Relaxed structures: TaW3S4Se4

In TaW3S4Se4, one Se atom in 8 (next to 3 W) was replaced by Cl, As or Sb. All runs used one cell of 24 atoms, in which the atoms and the lattice relaxed.

TaW3S4Se4 (Pmm2), relaxed in r2SCAN+D3(BJ) (VASP):
{"group": "Pmm2", "cell": {"a": 3.274, "b": 12.676, "c": 5.671}, "sites": [["S", "2g", 0, 0.377, 0.1673], ["S", "2h", 0.5, 0.1211, 0.3373], ["Se", "2g", 0, 0.131, 0.8389], ["Se", "2h", 0.5, 0.3678, 0.6563], ["Ta", "1b", 0, 0.5, 0.8394], ["W", "1a", 0, 0, 0.1782], ["W", "1c", 0.5, 0, 0.6644], ["W", "1d", 0.5, 0.5, 0.3184]]}

TaW3S4Se4 (Pmm2), relaxed in rev-vdW-DF2 (VASP):
{"group": "Pmm2", "cell": {"a": 3.275, "b": 12.683, "c": 5.672}, "sites": [["S", "2g", 0, 0.1224, 0.3377], ["S", "2h", 0.5, 0.3763, 0.1666], ["Se", "2g", 0, 0.3656, 0.6564], ["Se", "2h", 0.5, 0.1327, 0.8394], ["Ta", "1d", 0.5, 0.5, 0.8363], ["W", "1a", 0, 0, 0.6649], ["W", "1b", 0, 0.5, 0.32], ["W", "1c", 0.5, 0, 0.1786]]}

Cl substituting for Se (next to 3 W) in TaW3S4Se4 (Pmm2), 1 in 8, relaxed in r2SCAN+D3(BJ) (VASP):
24
Lattice="-6.5245 0 0 3.2622 0.0059 5.6574 0 12.4671 0.0134" pbc="T T T"
Se -4.893 1.642 0.915
Se -1.631 1.663 0.929
Ta -4.893 6.242 0.923
Ta -1.631 6.242 0.925
Se -1.631 10.781 0.926
Cl -4.893 10.874 0.933
Se -3.262 4.56 1.944
Se 0 4.56 1.944
Se -3.264 7.928 1.939
Se 0.001 7.928 1.939
W -3.25 12.453 1.93
W -0.012 12.453 1.93
S -3.243 1.537 3.745
S -0.019 1.537 3.745
W -3.261 6.246 3.842
W -0.001 6.246 3.842
S -3.267 10.907 3.773
S 0.005 10.907 3.773
S -1.631 4.693 4.716
S 1.631 4.693 4.716
S -1.631 7.803 4.714
S 1.631 7.799 4.714
W -1.631 12.452 4.653
W 1.631 12.463 4.665

Cl substituting for Se (next to 3 W) in TaW3S4Se4 (Pmm2), 1 in 8, relaxed in rev-vdW-DF2 (VASP):
24
Lattice="-6.5228 0 0 3.2614 0.0066 5.6534 0 12.4726 0.0149" pbc="T T T"
Se -4.892 1.675 0.912
Se -1.631 1.688 0.925
Ta -4.892 6.244 0.929
Ta -1.631 6.244 0.932
Se -1.631 10.759 0.924
Cl -4.892 10.868 0.932
Se -3.262 4.538 1.945
Se 0 4.538 1.945
Se -3.263 7.954 1.94
Se 0.002 7.954 1.94
W -3.253 12.458 1.923
W -0.008 12.458 1.923
S -3.241 1.554 3.74
S -0.02 1.554 3.74
W -3.26 6.249 3.84
W -0.001 6.249 3.84
S -3.266 10.895 3.77
S 0.005 10.895 3.77
S -1.631 4.678 4.716
S 1.631 4.678 4.717
S -1.631 7.822 4.714
S 1.631 7.818 4.714
W -1.631 12.457 4.656
W 1.631 12.47 4.663

As substituting for Se (next to 3 W) in TaW3S4Se4 (Pmm2), 1 in 8, relaxed in r2SCAN+D3(BJ) (VASP):
24
Lattice="-6.5601 0 0 3.2801 0.018 5.6855 0 12.5681 0.0399" pbc="T T T"
Se -4.92 1.646 0.933
Se -1.64 1.637 0.923
Ta -4.92 6.293 0.897
Ta -1.64 6.302 0.916
As -4.92 10.896 0.985
Se -1.64 10.913 0.982
Se -3.288 7.976 1.943
Se 0.008 7.976 1.943
Se -3.279 4.63 1.96
Se -0.001 4.63 1.96
W -3.289 12.561 1.974
W 0.009 12.561 1.974
S -3.288 1.529 3.794
S 0.008 1.529 3.794
S -3.277 11.036 3.831
S -0.003 11.036 3.831
W -3.268 6.315 3.876
W -0.012 6.315 3.876
S -1.64 4.745 4.735
S 1.64 4.765 4.732
S -1.64 7.881 4.737
S 1.64 7.865 4.727
W -1.64 12.565 4.739
W 1.64 12.564 4.724

As substituting for Se (next to 3 W) in TaW3S4Se4 (Pmm2), 1 in 8, relaxed in rev-vdW-DF2 (VASP):
24
Lattice="-6.5585 0 0 3.2792 0.0163 5.6828 0 12.5697 0.036" pbc="T T T"
Se -4.919 1.669 0.923
Se -1.64 1.661 0.916
Ta -4.919 6.292 0.921
Ta -1.64 6.303 0.934
As -4.919 10.863 0.971
Se -1.64 10.894 0.968
Se -3.288 8.006 1.945
Se 0.009 8.006 1.945
Se -3.278 4.601 1.963
Se -0.001 4.601 1.963
W -3.289 12.563 1.959
W 0.01 12.563 1.959
S -3.286 1.546 3.783
S 0.007 1.546 3.783
S -3.276 11.02 3.815
S -0.003 11.02 3.815
W -3.273 6.316 3.87
W -0.006 6.316 3.87
S -1.64 4.736 4.739
S 1.64 4.751 4.74
S -1.64 7.889 4.744
S 1.64 7.879 4.736
W -1.64 12.566 4.724
W 1.64 12.566 4.709

Sb substituting for Se (next to 3 W) in TaW3S4Se4 (Pmm2), 1 in 8, relaxed in r2SCAN+D3(BJ) (VASP):
24
Lattice="-6.5661 0 0 3.283 0.0017 5.6979 0 12.7382 0.004" pbc="T T T"
Se -4.925 1.683 0.918
Se -1.642 1.689 0.914
Ta -4.925 6.341 0.914
Ta -1.642 6.348 0.91
Sb -4.925 10.828 0.914
Se -1.642 11.148 0.919
W -3.295 0.054 1.931
W 0.012 0.054 1.931
Se -3.282 4.675 1.962
Se -0.001 4.675 1.962
Se -3.286 8.017 1.957
Se 0.003 8.017 1.957
S -3.292 1.585 3.787
S 0.009 1.585 3.787
S -3.281 11.255 3.779
S -0.002 11.255 3.779
W -3.288 6.352 3.886
W 0.005 6.352 3.886
W 1.642 0.047 4.661
W -1.642 0.05 4.675
S -1.642 4.792 4.741
S 1.642 4.792 4.746
S -1.642 7.899 4.75
S 1.642 7.91 4.749

Sb substituting for Se (next to 3 W) in TaW3S4Se4 (Pmm2), 1 in 8, relaxed in rev-vdW-DF2 (VASP):
24
Lattice="-6.5586 0 0 3.2793 -0.0052 5.6941 0 12.7675 -0.0115" pbc="T T T"
Se -4.919 1.721 0.901
Se -1.64 1.714 0.902
Ta -4.919 6.353 0.942
Ta -1.64 6.36 0.936
Sb -4.919 10.811 0.874
Se -1.64 11.154 0.885
W -3.3 0.055 1.907
W 0.021 0.055 1.907
Se -3.278 4.653 1.965
Se -0.002 4.653 1.965
Se -3.282 8.061 1.964
Se 0.002 8.061 1.964
S -3.278 11.267 3.743
S -0.001 11.267 3.743
S -3.286 1.6 3.766
S 0.007 1.6 3.766
W -3.288 6.358 3.879
W 0.008 6.358 3.879
W 1.64 0.043 4.645
W -1.64 0.05 4.662
S -1.64 4.789 4.75
S 1.64 4.787 4.753
S -1.64 7.912 4.76
S 1.64 7.928 4.759
